Relaxed structures: BaSrGe2

In BaSrGe2, one Ba atom in 8 was replaced by K, Rb or La. All runs used one cell of 32 atoms, in which the atoms and the lattice relaxed.

BaSrGe2 (Pmc21), relaxed in PBEsol:
{"group": "Pmc2_1", "cell": {"a": 4.171, "b": 6.266, "c": 9.06}, "sites": [["Ba", "2a", 0, 0.1419, 0.4999], ["Ge", "2a", 0, 0.3743, 0.8487], ["Ge", "2b", 0.5, 0.1396, 0.7921], ["Sr", "2b", 0.5, 0.36, 0.1343]]}

BaSrGe2 (Pmc21), relaxed in r2SCAN+rVV10:
{"group": "Pmc2_1", "cell": {"a": 4.207, "b": 6.285, "c": 9.154}, "sites": [["Ba", "2a", 0, 0.1407, 0.5004], ["Ge", "2a", 0, 0.3741, 0.8502], ["Ge", "2b", 0.5, 0.1429, 0.7902], ["Sr", "2b", 0.5, 0.3606, 0.1341]]}

BaSrGe2 (Pmc21), relaxed in HSE06:
{"group": "Pmc2_1", "cell": {"a": 4.226, "b": 6.327, "c": 9.214}, "sites": [["Ba", "2a", 0, 0.1395, 0.5008], ["Ge", "2a", 0, 0.3731, 0.8502], ["Ge", "2b", 0.5, 0.1431, 0.7901], ["Sr", "2b", 0.5, 0.3616, 0.1338]]}

K substituting for Ba in BaSrGe2 (Pmc21), 1 in 8, relaxed in r2SCAN:
32
Lattice="-8.4228 6.3376 -0.0178 8.4228 6.3376 -0.0178 0 -6.3121 -9.1838" pbc="T T T"
Ge 0 -2.333 -7.814
Ge -4.212 3.986 -7.841
Ge 0 3.961 -7.82
Ge 4.212 3.986 -7.841
Ge -2.119 -0.881 -7.27
Ge 2.119 -0.881 -7.27
Ge -2.106 5.413 -7.248
Ge 2.106 5.413 -7.248
Sr -6.342 2.301 -5.875
Sr 6.342 2.301 -5.875
Sr -2.11 2.303 -5.846
Sr 2.11 2.303 -5.846
Ba 0 -0.86 -4.61
Ba -4.208 5.47 -4.605
Ba 0 5.457 -4.605
Ba 4.208 5.47 -4.605
Ge 0 2.388 -3.272
Ge 0 8.733 -3.251
Ge -4.222 2.399 -3.244
Ge 4.222 2.399 -3.244
Ge -2.108 0.948 -2.698
Ge 2.108 0.948 -2.698
Ge -2.108 7.284 -2.68
Ge 2.108 7.284 -2.68
Sr -2.079 4.008 -1.215
Sr 2.079 4.008 -1.215
Sr -6.335 4.072 -1.228
Sr 6.335 4.072 -1.228
K 0 0.842 -0.015
Ba -4.243 7.214 -0.032
Ba 0 7.218 -0.023
Ba 4.243 7.214 -0.032

K substituting for Ba in BaSrGe2 (Pmc21), 1 in 8, relaxed in PBEsol:
32
Lattice="-8.3198 6.2773 -0.0168 8.3198 6.2773 -0.0168 0 -6.2531 -9.0479" pbc="T T T"
Ba 0 0.911 -9.063
Ge 0 -2.31 -7.684
Ge -4.16 3.947 -7.712
Ge 0 3.924 -7.685
Ge 4.16 3.947 -7.712
Ge -2.094 -0.848 -7.179
Ge 2.094 -0.848 -7.179
Ge -2.081 5.386 -7.148
Ge 2.081 5.386 -7.148
Sr -6.264 2.265 -5.785
Sr -2.088 2.268 -5.766
Sr 2.088 2.268 -5.766
Sr 6.264 2.265 -5.785
Ba 0 -0.867 -4.538
Ba -4.157 5.404 -4.529
Ba 0 5.389 -4.524
Ba 4.157 5.404 -4.529
Ge -4.17 2.376 -3.182
Ge 0 2.362 -3.215
Ge 4.17 2.376 -3.182
Ge 0 8.647 -3.184
Ge -2.085 0.913 -2.678
Ge 2.085 0.913 -2.678
Ge -2.084 7.184 -2.65
Ge 2.084 7.184 -2.65
Sr -6.252 4.035 -1.214
Sr -2.056 3.996 -1.208
Sr 2.056 3.996 -1.208
Sr 6.252 4.035 -1.214
K 0 0.851 -0.015
Ba -4.192 7.16 -0.025
Ba 4.192 7.16 -0.025

K substituting for Ba in BaSrGe2 (Pmc21), 1 in 8, relaxed in HSE06:
32
Lattice="-8.4153 6.3427 -0.0182 8.4153 6.3427 -0.0182 0 -6.3166 -9.2017" pbc="T T T"
Ge -4.212 3.996 -7.854
Ge 4.212 3.996 -7.854
Ge 0 -2.319 -7.823
Ge 0 3.966 -7.832
Ge -2.118 -0.871 -7.286
Ge 2.118 -0.871 -7.286
Ge -2.105 5.418 -7.259
Ge 2.105 5.418 -7.259
Sr -6.337 2.301 -5.888
Sr -2.108 2.302 -5.858
Sr 2.108 2.302 -5.858
Sr 6.337 2.301 -5.888
Ba 0 -0.859 -4.622
Ba -4.205 5.474 -4.617
Ba 0 5.458 -4.617
Ba 4.205 5.474 -4.617
Ge 0 2.385 -3.275
Ge 0 8.731 -3.255
Ge -4.22 2.395 -3.245
Ge 4.22 2.395 -3.245
Ge -2.108 0.941 -2.712
Ge 2.108 0.941 -2.712
Ge -2.106 7.283 -2.688
Ge 2.106 7.283 -2.688
Sr -2.077 4.015 -1.219
Sr 2.077 4.015 -1.219
Sr -6.331 4.077 -1.228
Sr 6.331 4.077 -1.228
K 0 0.85 -0.012
Ba -4.241 7.22 -0.035
Ba 0 7.225 -0.026
Ba 4.241 7.22 -0.035

Rb substituting for Ba in BaSrGe2 (Pmc21), 1 in 8, relaxed in r2SCAN:
32
Lattice="-8.4324 6.3585 -0.0249 8.4324 6.3585 -0.0249 0 -6.3228 -9.1948" pbc="T T T"
Rb 0 -5.456 -9.191
Ge -4.238 3.993 -7.864
Ge 4.238 3.993 -7.864
Ge 0 -2.293 -7.812
Ge 0 3.955 -7.832
Ge -2.125 -0.862 -7.277
Ge 2.125 -0.862 -7.277
Ge -2.125 5.4 -7.257
Ge 2.125 5.4 -7.257
Sr -6.349 2.325 -5.878
Sr -2.119 2.311 -5.864
Sr 2.119 2.311 -5.864
Sr 6.349 2.325 -5.878
Ba 0 -0.848 -4.611
Ba -4.212 5.496 -4.62
Ba 0 5.479 -4.628
Ba 4.212 5.496 -4.62
Ge -4.238 2.419 -3.257
Ge 0 2.413 -3.291
Ge 4.238 2.419 -3.257
Ge 0 8.764 -3.269
Ge -2.124 0.968 -2.738
Ge 2.124 0.968 -2.738
Ge -2.11 7.316 -2.691
Ge 2.11 7.316 -2.691
Sr -2.083 4.029 -1.228
Sr 2.083 4.029 -1.228
Sr -6.34 4.072 -1.227
Sr 6.34 4.072 -1.227
Ba -4.251 7.226 -0.044
Ba 0 7.238 -0.034
Ba 4.251 7.226 -0.044

Rb substituting for Ba in BaSrGe2 (Pmc21), 1 in 8, relaxed in PBEsol:
32
Lattice="-8.3279 6.295 -0.0233 8.3279 6.295 -0.0233 0 -6.2615 -9.0591" pbc="T T T"
Rb 0 -5.384 -9.054
Ba 0 0.92 -9.084
Ge 0 -2.271 -7.683
Ge 0 3.919 -7.697
Ge -4.186 3.952 -7.733
Ge 4.186 3.952 -7.733
Ge -2.1 -0.829 -7.185
Ge 2.1 -0.829 -7.185
Ge -2.099 5.372 -7.158
Ge 2.099 5.372 -7.158
Sr -6.271 2.284 -5.788
Sr -2.096 2.276 -5.784
Sr 2.096 2.276 -5.784
Sr 6.271 2.284 -5.788
Ba 0 -0.857 -4.539
Ba -4.162 5.424 -4.544
Ba 0 5.408 -4.546
Ba 4.162 5.424 -4.544
Ge -4.184 2.393 -3.192
Ge 0 2.384 -3.236
Ge 4.184 2.393 -3.192
Ge 0 8.673 -3.199
Ge -2.098 0.931 -2.715
Ge 2.098 0.931 -2.715
Ge -2.086 7.21 -2.661
Ge 2.086 7.21 -2.661
Sr -6.257 4.038 -1.214
Sr -2.059 4.016 -1.22
Sr 2.059 4.016 -1.22
Sr 6.257 4.038 -1.214
Ba -4.2 7.17 -0.036
Ba 4.2 7.17 -0.036

Rb substituting for Ba in BaSrGe2 (Pmc21), 1 in 8, relaxed in HSE06:
32
Lattice="-8.425 6.362 -0.0243 8.425 6.362 -0.0243 0 -6.3272 -9.2131" pbc="T T T"
Rb 0 -5.453 -9.207
Ge -4.237 4.002 -7.875
Ge 4.237 4.002 -7.875
Ge 0 -2.283 -7.823
Ge 0 3.96 -7.843
Ge -2.124 -0.854 -7.293
Ge 2.124 -0.854 -7.293
Ge -2.123 5.405 -7.268
Ge 2.123 5.405 -7.268
Sr -6.344 2.323 -5.891
Sr -2.117 2.309 -5.875
Sr 2.117 2.309 -5.875
Sr 6.344 2.323 -5.891
Ba 0 -0.848 -4.624
Ba -4.21 5.497 -4.631
Ba 0 5.477 -4.639
Ba 4.21 5.497 -4.631
Ge -4.235 2.413 -3.257
Ge 0 2.406 -3.292
Ge 4.235 2.413 -3.257
Ge 0 8.759 -3.27
Ge -2.123 0.959 -2.749
Ge 2.123 0.959 -2.749
Ge -2.108 7.312 -2.697
Ge 2.108 7.312 -2.697
Sr -2.082 4.035 -1.231
Sr 2.082 4.035 -1.231
Sr -6.335 4.078 -1.227
Sr 6.335 4.078 -1.227
Ba -4.248 7.231 -0.045
Ba 0 7.244 -0.035
Ba 4.248 7.231 -0.045

La substituting for Ba in BaSrGe2 (Pmc21), 1 in 8, relaxed in r2SCAN:
32
Lattice="-8.446 6.287 0.0277 8.446 6.287 0.0277 0 -6.3268 -9.161" pbc="T T T"
Ba -4.215 0.862 -9.122
Ba 4.215 0.862 -9.122
Ge 0 -2.524 -7.835
Ge 0 3.982 -7.787
Ge -4.169 3.939 -7.745
Ge 4.169 3.939 -7.745
Ge -2.097 -0.97 -7.237
Ge 2.097 -0.97 -7.237
Ge -2.059 5.459 -7.238
Ge 2.059 5.459 -7.238
Sr -6.319 2.245 -5.795
Sr 6.319 2.245 -5.795
Sr -2.097 2.272 -5.771
Sr 2.097 2.272 -5.771
Ba 0 -0.919 -4.579
Ba -4.228 5.391 -4.557
Ba 4.228 5.391 -4.557
Ba 0 5.405 -4.542
Ge -4.192 2.309 -3.176
Ge 4.192 2.309 -3.176
Ge 0 8.618 -3.164
Ge 0 2.308 -3.122
Ge -2.064 0.846 -2.562
Ge 2.064 0.846 -2.562
Ge -2.115 7.16 -2.63
Ge 2.115 7.16 -2.63
Sr -6.343 4.01 -1.222
Sr -2.129 3.997 -1.192
Sr 2.129 3.997 -1.192
Sr 6.343 4.01 -1.222
La 0 0.873 -0.02
Ba 0 7.166 0.031

La substituting for Ba in BaSrGe2 (Pmc21), 1 in 8, relaxed in PBEsol:
32
Lattice="-8.3252 6.2287 0.0249 8.3252 6.2287 0.0249 0 -6.2647 -9.0218" pbc="T T T"
Ba -4.149 0.875 -8.98
Ba 0 0.855 -8.99
Ba 4.149 0.875 -8.98
Ge 0 -2.486 -7.7
Ge 0 3.94 -7.659
Ge -4.11 3.909 -7.618
Ge 4.11 3.909 -7.618
Ge -2.061 -0.93 -7.145
Ge 2.061 -0.93 -7.145
Ge -2.032 5.436 -7.149
Ge 2.032 5.436 -7.149
Sr -6.225 2.219 -5.713
Sr -2.063 2.232 -5.686
Sr 2.063 2.232 -5.686
Sr 6.225 2.219 -5.713
Ba 0 -0.925 -4.496
Ba -4.168 5.327 -4.484
Ba 0 5.338 -4.477
Ba 4.168 5.327 -4.484
Ge -4.136 2.29 -3.12
Ge 0 2.291 -3.053
Ge 4.136 2.29 -3.12
Ge 0 8.536 -3.109
Ge -2.083 7.067 -2.61
Ge 2.083 7.067 -2.61
Ge -2.04 0.815 -2.532
Ge 2.04 0.815 -2.532
Sr -6.251 3.985 -1.212
Sr -2.099 3.971 -1.184
Sr 2.099 3.971 -1.184
Sr 6.251 3.985 -1.212
La 0 0.875 -0.014

La substituting for Ba in BaSrGe2 (Pmc21), 1 in 8, relaxed in r2SCAN+rVV10:
32
Lattice="-8.3958 6.2507 0.0268 8.3958 6.2507 0.0268 0 -6.289 -9.1177" pbc="T T T"
Ba -4.189 0.865 -9.078
Ba 4.189 0.865 -9.078
Ge 0 -2.502 -7.795
Ge -4.146 3.918 -7.707
Ge 4.146 3.918 -7.707
Ge 0 3.956 -7.749
Ge -2.082 -0.951 -7.205
Ge 2.082 -0.951 -7.205
Ge -2.048 5.434 -7.206
Ge 2.048 5.434 -7.206
Sr -6.28 2.23 -5.769
Sr 6.28 2.23 -5.769
Sr -2.084 2.25 -5.747
Sr 2.084 2.25 -5.747
Ba 0 -0.92 -4.555
Ba -4.203 5.353 -4.535
Ba 0 5.365 -4.522
Ba 4.203 5.353 -4.535
Ge -4.167 2.296 -3.16
Ge 4.167 2.296 -3.16
Ge 0 2.296 -3.105
Ge 0 8.568 -3.149
Ge -2.054 0.833 -2.553
Ge 2.054 0.833 -2.553
Ge -2.102 7.11 -2.621
Ge 2.102 7.11 -2.621
Sr -6.303 3.99 -1.218
Sr -2.117 3.982 -1.191
Sr 2.117 3.982 -1.191
Sr 6.303 3.99 -1.218
La 0 0.873 -0.016
Ba 0 7.133 0.03

La substituting for Ba in BaSrGe2 (Pmc21), 1 in 8, relaxed in HSE06:
32
Lattice="-8.4308 6.2947 0.0291 8.4308 6.2947 0.0291 0 -6.3365 -9.1743" pbc="T T T"
Ba -4.209 0.862 -9.134
Ba 4.209 0.862 -9.134
Ge 0 -2.516 -7.844
Ge -4.16 3.953 -7.752
Ge 0 3.996 -7.794
Ge 4.16 3.953 -7.752
Ge -2.089 -0.965 -7.247
Ge 2.089 -0.965 -7.247
Ge -2.057 5.475 -7.245
Ge 2.057 5.475 -7.245
Sr -6.306 2.247 -5.804
Sr 6.306 2.247 -5.804
Sr -2.093 2.269 -5.782
Sr 2.093 2.269 -5.782
Ba 0 -0.923 -4.581
Ba -4.22 5.393 -4.563
Ba 4.22 5.393 -4.563
Ba 0 5.414 -4.55
Ge -4.182 2.299 -3.176
Ge 4.182 2.299 -3.176
Ge 0 8.618 -3.163
Ge 0 2.301 -3.122
Ge -2.062 0.836 -2.567
Ge 2.062 0.836 -2.567
Ge -2.112 7.158 -2.633
Ge 2.112 7.158 -2.633
Sr -6.332 4.015 -1.223
Sr -2.127 4.004 -1.192
Sr 2.127 4.004 -1.192
Sr 6.332 4.015 -1.223
La 0 0.88 -0.015
Ba 0 7.176 0.028
